Relaxed structures: GeSi4C4Sn

In GeSi4C4Sn, every Si atom was replaced by V or Ta. Each began in the structure of GeSi4C4Sn, and the atoms and the lattice relaxed within its symmetry.

GeSi4C4Sn (P3m1), unstable to distortion according to a learned potential, relaxed in r2SCAN (VASP):
{"group": "P3m1", "cell": {"a": 3.307, "c": 13.939}, "sites": [["C", "1a", 0, 0, 0.9566], ["C", "1b", "1/3", "2/3", 0.1349], ["C", "1b", "1/3", "2/3", 0.7781], ["C", "1c", "2/3", "1/3", 0.3103], ["Ge", "1a", 0, 0, 0.5583], ["Si", "1a", 0, 0, 0.8209], ["Si", "1b", "1/3", "2/3", 0.642], ["Si", "1b", "1/3", "2/3", 0.9998], ["Si", "1c", "2/3", "1/3", 0.1773], ["Sn", "1a", 0, 0, 0.3719]]}

GeSi4C4Sn (P3m1), unstable to distortion according to a learned potential, relaxed in PBEsol (VASP):
{"group": "P3m1", "cell": {"a": 3.268, "c": 14.123}, "sites": [["C", "1a", 0, 0, 0.9575], ["C", "1b", "1/3", "2/3", 0.1339], ["C", "1b", "1/3", "2/3", 0.7812], ["C", "1c", "2/3", "1/3", 0.307], ["Ge", "1a", 0, 0, 0.5548], ["Si", "1a", 0, 0, 0.8235], ["Si", "1b", "1/3", "2/3", 0.0002], ["Si", "1b", "1/3", "2/3", 0.6472], ["Si", "1c", "2/3", "1/3", 0.1757], ["Sn", "1a", 0, 0, 0.3689]]}

GeV4C4Sn (P3m1), unstable to distortion according to a learned potential, relaxed in PBEsol (VASP):
{"group": "P3m1", "cell": {"a": 3.339, "c": 13.699}, "sites": [["C", "1a", 0, 0, 0.9749], ["C", "1b", "1/3", "2/3", 0.1303], ["C", "1b", "1/3", "2/3", 0.8224], ["C", "1c", "2/3", "1/3", 0.2887], ["Ge", "1a", 0, 0, 0.5501], ["Sn", "1a", 0, 0, 0.3552], ["V", "1a", 0, 0, 0.8281], ["V", "1b", "1/3", "2/3", 0.68], ["V", "1b", "1/3", "2/3", 0.9717], ["V", "1c", "2/3", "1/3", 0.1487]]}
